TiRuFe2O6 (R3)

This crystal was built from BiRuFe2O6 (R3; itself made from BiFeO3 by substitution) by replacing Bi by Ti.

The geometry is from PBE (VASP, 520 eV cutoff) under symmetry constraints. Single-point runs followed with MS2 (VASP). Values from the machine-learned potential PET-OMat-S follow a separate relaxation.

Computing times, on virtual CPUs of a shared server
Method | k-points | One run
PBE (VASP) | 7×7×7 | 3 min on 4 CPUs
MS2 (VASP) | 7×7×7 | 23 min on 2 CPUs
PET-OMat-S | n/a | under 1 s on 1 CPU
One run is the wall time to compute the 10-atom cell from scratch, at fixed geometry with those k-points, plus any analysis of its bands, orbitals and charges, which differs between methods.

Bulk TiRuFe2O6 was computed with one antiparallel order, which can lower its symmetry. At its relaxed geometry under PBE, the parallel order ends about 225 meV per magnetic atom higher, and no other order was tried.

The crystal is trigonal (R3). Its primitive cell in extended XYZ format, in Å:
10
Lattice="-4.7496 -1.4555 2.5211 -4.7496 2.9111 0 -4.7496 -1.4555 -2.5211" pbc="T T T"
O -6.354 1.549 -0.755
O -6.354 -0.121 1.719
O -6.354 -1.428 -0.964
O -8.762 1.353 0.866
O -8.762 -1.427 0.738
O -8.762 0.074 -1.605
Fe -3.01 0 0
Fe -10.333 0 0
Ru -7.453 0 0
Ti -0.17 0 0

Ti has 6 O at 1.89 to 2.12 Å; Fe has 6 O at 1.93 to 2.25 Å; Ru has 6 O at 2.04 to 2.07 Å.

Property | Method and value
Band gap (eV) | PBE gives 0.13, MS2 gives 0.00
Formation energy (eV/atom) | PBE gives −1.627
Spin moment per atom (μB) | PBE gives 0.00, MS2 gives 0.18
Volume per atom (Å³) | PBE gives 10.46, PET-OMat-S gives 10.72
Bulk modulus (GPa) | PET-OMat-S gives 188

At 0 K, PET-OMat-S finds no imaginary vibration in a supercell of 80 atoms.